Relaxed structures: Hf5ZrTi2N4

One point defect at a time was put into Hf5ZrTi2N4: Ti vacancy; Hf-on-Ti antisite; Hf vacancy (site 4 of 4). The perfect cell has 36 atoms. Its lattice was held, and the atoms relaxed.

Hf5ZrTi2N4 (P1), relaxed in r2SCAN:
36
Lattice="-5.1399 3.2045 -5.1432 5.3503 3.2045 -5.3536 0.1052 -6.409 -5.2484" pbc="T T T"
N 0.328 0 -13.058
Ti 1.292 -1.601 -12.09
Ti 1.292 1.596 -12.091
Hf -1.313 0.001 -11.554
N 2.778 -1.618 -10.583
N 2.778 1.618 -10.583
N -2.467 -1.586 -10.477
Hf 1.722 -0.001 -9.458
Hf -3.524 -3.206 -9.352
Hf 1.73 -3.206 -9.44
Hf 1.73 3.203 -9.44
Hf -3.515 -0.001 -9.335
Hf 4.364 -1.602 -9.02
Hf -0.881 -1.599 -8.915
Hf -0.881 1.603 -8.915
Hf -0.881 4.81 -8.915
N 0.234 -3.204 -7.822
N 0.223 0 -7.809
N 0.234 3.205 -7.822
N -5.011 0 -7.717
Ti 1.187 -4.813 -6.842
Ti 1.187 -1.601 -6.842
Ti 1.187 1.596 -6.842
Ti -4.058 1.603 -6.737
Zr 3.831 0.001 -6.417
Hf 3.827 3.206 -6.411
Zr -1.414 -3.203 -6.311
Hf -1.418 0.001 -6.305
Zr -1.414 3.206 -6.311
N 2.673 -1.618 -5.334
N 2.673 1.618 -5.334
N -2.572 1.586 -5.229
Hf 1.616 -0.001 -4.209
Hf -0.987 -1.599 -3.667
Hf -0.986 1.603 -3.667
N 0.118 0 -2.561

Hf5ZrTi2N4 (P1), relaxed in PBEsol:
36
Lattice="-5.1055 3.182 -5.1066 5.3211 3.182 -5.3221 0.1078 -6.364 -5.2143" pbc="T T T"
N 0.335 0 -12.971
Ti 1.297 -1.592 -12.012
Ti 1.297 1.588 -12.012
Hf -1.299 0.002 -11.478
N 2.77 -1.604 -10.517
N 2.77 1.604 -10.517
N -2.443 -1.578 -10.409
Hf 1.722 -3.183 -9.385
Hf 1.713 -0.001 -9.4
Hf 1.722 3.181 -9.385
Hf -3.5 -3.183 -9.292
Hf -3.492 -0.001 -9.277
Hf 4.341 -1.59 -8.962
Hf -0.872 -1.588 -8.854
Hf -0.872 1.592 -8.854
Hf -0.872 4.776 -8.854
N 0.236 -3.182 -7.769
N 0.227 0 -7.757
N 0.236 3.182 -7.769
N -4.978 0 -7.661
Ti 1.189 -4.776 -6.798
Ti 1.189 -1.592 -6.798
Ti 1.189 1.588 -6.798
Ti -4.024 1.59 -6.69
Zr 3.809 0.002 -6.376
Hf 3.806 3.184 -6.371
Zr -1.404 -3.18 -6.268
Hf -1.407 0.002 -6.263
Zr -1.404 3.184 -6.268
N 2.662 -1.604 -5.303
N 2.662 1.604 -5.303
N -2.551 1.578 -5.195
Hf 1.606 -0.001 -4.185
Hf -0.98 -1.588 -3.64
Hf -0.98 1.592 -3.64
N 0.12 0 -2.542

A neutral Ti vacancy in Hf5ZrTi2N4 (P1), 36-atom cell, relaxed in r2SCAN:
35
Lattice="-5.1399 3.2045 -5.1432 5.3503 3.2045 -5.3536 0.1052 -6.409 -5.2484" pbc="T T T"
N 0.352 -0.006 -13.057
Ti 1.297 -1.601 -12.076
Ti 1.312 1.604 -12.088
Hf -1.327 0.04 -11.56
N 2.791 -1.608 -10.561
N 2.793 1.608 -10.567
N -2.484 -1.538 -10.495
Hf 1.73 3.216 -9.461
Hf 1.733 -3.214 -9.404
Hf 1.724 0.006 -9.426
Hf -3.494 -3.187 -9.346
Hf -3.507 0.03 -9.349
Hf 4.42 -1.604 -9.047
Hf -0.819 -1.598 -8.861
Hf -0.877 1.662 -8.913
Hf -0.892 4.824 -8.935
N 0.238 -3.279 -7.83
N 0.232 0.064 -7.809
N 0.211 3.244 -7.838
N -4.994 -0.008 -7.695
Ti 1.153 -4.9 -6.866
Ti 1.145 1.688 -6.854
Ti -4.057 1.611 -6.728
Zr 3.793 -0.047 -6.425
Hf 3.785 3.19 -6.407
Zr -1.366 -3.211 -6.311
Hf -1.368 0.002 -6.307
Zr -1.435 3.235 -6.305
N 2.613 1.585 -5.358
N 2.682 -1.636 -5.323
N -2.563 1.582 -5.252
Hf 1.594 -0.063 -4.255
Hf -1.008 1.548 -3.688
Hf -1.016 -1.618 -3.61
N 0.095 -0.019 -2.564

A neutral Ti vacancy in Hf5ZrTi2N4 (P1), 36-atom cell, relaxed in PBEsol:
35
Lattice="-5.1055 3.182 -5.1066 5.3211 3.182 -5.3221 0.1078 -6.364 -5.2143" pbc="T T T"
N 0.354 -0.004 -12.97
Ti 1.298 -1.588 -11.995
Ti 1.307 1.593 -12.003
Hf -1.317 0.036 -11.484
N 2.781 -1.597 -10.499
N 2.782 1.596 -10.505
N -2.453 -1.542 -10.417
Hf 1.717 0.005 -9.367
Hf 1.722 3.194 -9.401
Hf -3.467 -3.169 -9.279
Hf 1.726 -3.191 -9.343
Hf -3.478 0.029 -9.287
Hf 4.398 -1.591 -8.994
Hf -0.866 1.649 -8.858
Hf -0.879 4.792 -8.876
Hf -0.81 -1.588 -8.807
N 0.239 -3.249 -7.773
N 0.235 0.057 -7.757
N 0.217 3.219 -7.784
N -4.964 -0.008 -7.642
Ti 1.159 -4.854 -6.814
Ti 1.151 1.668 -6.806
Ti -4.027 1.595 -6.682
Zr 3.765 -0.043 -6.387
Hf 3.77 3.169 -6.369
Zr -1.363 -3.188 -6.272
Hf -1.361 0.001 -6.268
Zr -1.419 3.21 -6.265
N 2.661 -1.621 -5.301
N 2.611 1.581 -5.321
N -2.542 1.575 -5.218
Hf 1.587 -0.057 -4.228
Hf -0.995 1.536 -3.664
Hf -1.01 -1.609 -3.59
N 0.1 -0.018 -2.545

A neutral Hf-on-Ti antisite in Hf5ZrTi2N4 (P1), 36-atom cell, relaxed in r2SCAN:
36
Lattice="-5.1399 3.2045 -5.1432 5.3503 3.2045 -5.3536 0.1052 -6.409 -5.2484" pbc="T T T"
N 0.325 0.004 -13.061
Ti 1.296 -1.599 -12.096
Ti 1.295 1.596 -12.097
Hf -1.284 -0.008 -11.533
N 2.774 -1.622 -10.587
N 2.775 1.62 -10.59
N -2.47 -1.594 -10.478
N -2.412 1.589 -10.421
Hf 1.719 -3.211 -9.464
Hf 1.71 0.006 -9.482
Hf -3.533 -3.208 -9.358
Hf 1.728 3.203 -9.444
Hf -3.501 -0.012 -9.31
Hf 4.347 -1.599 -9.009
Hf -0.9 -1.607 -8.928
Hf -0.866 1.614 -8.901
Hf -0.881 4.817 -8.907
N 0.202 -3.241 -7.853
N 0.199 0.028 -7.832
N 0.243 3.211 -7.816
N -5.021 0.002 -7.724
Ti 1.189 -4.811 -6.841
Hf 1.207 -1.604 -6.821
Ti 1.194 1.598 -6.836
Ti -4.063 1.602 -6.735
Zr 3.858 0.016 -6.399
Hf 3.832 3.206 -6.409
Zr -1.437 -3.214 -6.322
Hf -1.448 0.007 -6.321
Zr -1.416 3.206 -6.313
N 2.683 1.625 -5.33
N -2.582 1.588 -5.233
Hf 1.638 0.011 -4.179
Hf -0.978 -1.6 -3.683
Hf -0.992 1.59 -3.677
N 0.114 -0.001 -2.565

A neutral Hf-on-Ti antisite in Hf5ZrTi2N4 (P1), 36-atom cell, relaxed in PBEsol:
36
Lattice="-5.1055 3.182 -5.1066 5.3211 3.182 -5.3221 0.1078 -6.364 -5.2143" pbc="T T T"
N 0.333 0.004 -12.975
Ti 1.302 -1.589 -12.019
Ti 1.301 1.587 -12.02
Hf -1.267 -0.007 -11.454
N 2.765 -1.608 -10.52
N 2.768 1.606 -10.525
N -2.448 -1.583 -10.413
N -2.386 1.58 -10.351
Hf 1.707 -3.19 -9.409
Hf 1.7 0.007 -9.425
Hf 1.719 3.18 -9.389
Hf -3.511 -3.185 -9.3
Hf -3.477 -0.011 -9.252
Hf -0.893 -1.596 -8.867
Hf 4.324 -1.588 -8.95
Hf -0.856 1.607 -8.837
Hf -0.874 4.783 -8.845
N 0.202 -3.219 -7.801
N 0.202 0.027 -7.782
N 0.245 3.191 -7.761
N -4.985 0.001 -7.667
Ti 1.19 -4.778 -6.8
Hf 1.21 -1.594 -6.779
Ti 1.196 1.59 -6.794
Ti -4.029 1.59 -6.689
Zr 3.839 0.015 -6.355
Hf 3.81 3.183 -6.369
Zr -1.425 -3.192 -6.278
Hf -1.434 0.007 -6.279
Zr -1.405 3.184 -6.268
N 2.671 1.609 -5.299
N -2.561 1.579 -5.2
Hf 1.627 0.01 -4.156
Hf -0.972 -1.59 -3.655
Hf -0.989 1.576 -3.651
N 0.115 -0.002 -2.547

A neutral Hf vacancy (site 4 of 4) in Hf5ZrTi2N4 (P1), 36-atom cell, relaxed in r2SCAN:
35
Lattice="-5.1399 3.2045 -5.1432 5.3503 3.2045 -5.3536 0.1052 -6.409 -5.2484" pbc="T T T"
N 0.282 -0.003 -13.054
Ti 1.292 -1.579 -12.08
Ti 1.272 1.606 -12.096
Hf -1.265 -0.023 -11.477
N 2.775 -1.581 -10.619
N 2.77 1.638 -10.589
N -2.491 -1.595 -10.445
Hf 1.748 0.013 -9.497
Hf 1.721 3.214 -9.43
Hf -3.541 -3.203 -9.346
Hf -3.506 -0.006 -9.32
Hf 4.3 -1.609 -9.037
Hf -0.85 -1.656 -8.919
Hf -0.859 1.583 -8.9
Hf -0.937 4.811 -8.931
N 0.281 -3.212 -7.853
N -5.033 -0.005 -7.752
N 0.281 -0.049 -7.822
N 0.23 3.21 -7.774
Ti 1.152 -4.749 -6.816
Ti 1.183 -1.668 -6.823
Ti 1.198 1.574 -6.815
Ti -4.099 1.617 -6.728
Zr 3.842 -0.051 -6.437
Zr -1.496 3.215 -6.363
Hf 3.768 3.213 -6.396
Zr -1.434 -3.161 -6.335
Hf -1.409 0.015 -6.32
N 2.675 1.578 -5.36
N 2.685 -1.624 -5.298
N -2.607 1.588 -5.23
Hf 1.652 -0.015 -4.234
Hf -0.984 -1.579 -3.673
Hf -0.969 1.649 -3.683
N 0.135 0.053 -2.581

A neutral Hf vacancy (site 4 of 4) in Hf5ZrTi2N4 (P1), 36-atom cell, relaxed in PBEsol:
35
Lattice="-5.1055 3.182 -5.1066 5.3211 3.182 -5.3221 0.1078 -6.364 -5.2143" pbc="T T T"
N 0.296 -0.002 -12.968
Ti 1.292 -1.577 -11.996
Ti 1.274 1.601 -12.014
Hf -1.251 -0.023 -11.41
N 2.767 -1.573 -10.553
N 2.761 1.621 -10.526
N -2.463 -1.585 -10.38
Hf 1.737 0.007 -9.428
Hf 1.717 3.19 -9.371
Hf -3.509 -3.181 -9.277
Hf -3.48 -0.006 -9.26
Hf 4.282 -1.599 -8.983
Hf -0.829 -1.643 -8.865
Hf -0.922 4.778 -8.873
Hf -0.849 1.576 -8.846
N 0.289 -3.189 -7.8
N 0.274 -0.037 -7.762
N -5 -0.004 -7.693
N 0.228 3.188 -7.731
Ti 1.153 -4.722 -6.772
Ti 1.182 -1.649 -6.779
Ti 1.193 1.571 -6.764
Ti -4.068 1.6 -6.677
Zr 3.813 -0.049 -6.399
Hf 3.745 3.189 -6.363
Zr -1.425 -3.139 -6.297
Hf -1.409 0.017 -6.285
Zr -1.486 3.193 -6.324
N 2.672 -1.611 -5.273
N 2.663 1.572 -5.324
N -2.581 1.58 -5.195
Hf 1.64 -0.009 -4.196
Hf -0.976 -1.571 -3.652
Hf -0.951 1.635 -3.663
N 0.129 0.039 -2.554
